Relaxed structures: AgInSe2

Films of AgInSe2 with (110) faces were cut to different thicknesses. Each has the bulk's composition, and bare surfaces. The in-plane lattice was held at the bulk's, and all atoms relaxed.

The (110) surface of AgInSe2 (I-42d), 4.4 Å film, relaxed in PBE (VASP):
8
Lattice="7.4591 -0.0022 0 -2.3102 7.0924 0 0 0 15.2246" pbc="T T F"
Se 2.356 1.202 6.019
Se 4.955 4.485 6.638
In -1.824 6.946 7.137
Ag 2.369 3.321 7.437
Ag 1.213 6.868 7.788
In -0.669 3.399 8.088
Se 6.11 0.939 8.587
Se 1.201 4.748 9.205

The (110) surface of AgInSe2 (I-42d), 6.6 Å film, relaxed in PBE (VASP):
12
Lattice="7.4591 -0.0022 0 -2.3102 7.0924 0 0 0 17.4125" pbc="T T F"
Se 2.473 0.85 6.185
Se 5.097 4.433 6.519
Ag 2.76 3.243 7.127
In -1.988 6.953 7.101
Se 5.969 0.92 8.645
Ag 3.032 0.505 8.706
In 6.298 3.549 8.706
Se 1.237 4.677 8.768
In 2.807 3.282 10.311
Ag -1.965 7.009 10.285
Se 5.085 4.417 10.893
Se 2.531 0.93 11.228

The (110) surface of AgInSe2 (I-42d), 8.8 Å film, relaxed in PBE (VASP):
16
Lattice="7.4591 -0.0022 0 -2.3102 7.0924 0 0 0 19.6005" pbc="T T F"
Se 2.429 0.897 6.054
Se 5.107 4.47 6.533
Ag 2.815 3.215 7.088
In -1.922 6.982 7.148
Ag 3.411 0.211 8.38
In 6.272 3.573 8.707
Se 6.088 0.919 8.789
Se 1.28 4.545 8.755
Se 2.359 0.92 10.811
Se 5.01 4.544 10.846
In 2.543 3.574 10.893
Ag 7.141 0.21 11.22
Ag -0.915 3.216 12.513
In 1.808 6.981 12.452
Se 1.377 4.472 13.067
Se 6.159 0.896 13.547
